Relaxed structures: Pt10NiPd

The Pd and Ni atoms of Pt10NiPd were arranged in different patterns on the sites that they share. All patterns used one cell of 24 atoms with 4 of these sites, and the atoms and the lattice relaxed.

Pt10NiPd (P2/m), spin-polarized, relaxed in PBEsol:
{"group": "P2/m", "cell": {"a": 5.385, "b": 4.694, "c": 7.17, "beta": 100.77}, "sites": [["Ni", "1d", 0.5, 0, 0], ["Pd", "1a", 0, 0, 0], ["Pt", "2m", 0.1706, 0, 0.6727], ["Pt", "2m", 0.3342, 0, 0.3281], ["Pt", "2n", 0.0823, 0.5, 0.3309], ["Pt", "2n", 0.2539, 0.5, 0.0001], ["Pt", "2n", 0.4172, 0.5, 0.6685]]}

Pt10NiPd (C2/m), spin-polarized, relaxed in PBEsol:
{"group": "C2/m", "cell": {"a": 14.309, "b": 9.37, "c": 2.698, "beta": 100.81}, "sites": [["Ni", "2b", 0, 0.5, 0], ["Pd", "2a", 0, 0, 0], ["Pt", "4h", 0, 0.2614, 0.5], ["Pt", "4i", 0.1567, 0.5, 0.6566], ["Pt", "4i", 0.1701, 0, 0.6702], ["Pt", "8j", 0.1656, 0.2497, 0.1654]]}

Pt10NiPd (C2/m), spin-polarized, relaxed in r2SCAN (doubtful):
{"group": "C2/m", "cell": {"a": 14.428, "b": 9.458, "c": 2.71, "beta": 100.79}, "sites": [["Ni", "2b", 0, 0.5, 0], ["Pd", "2a", 0, 0, 0], ["Pt", "4h", 0, 0.2651, 0.5], ["Pt", "4i", 0.1586, 0.5, 0.6572], ["Pt", "4i", 0.168, 0, 0.668], ["Pt", "8j", 0.1653, 0.2497, 0.165]]}
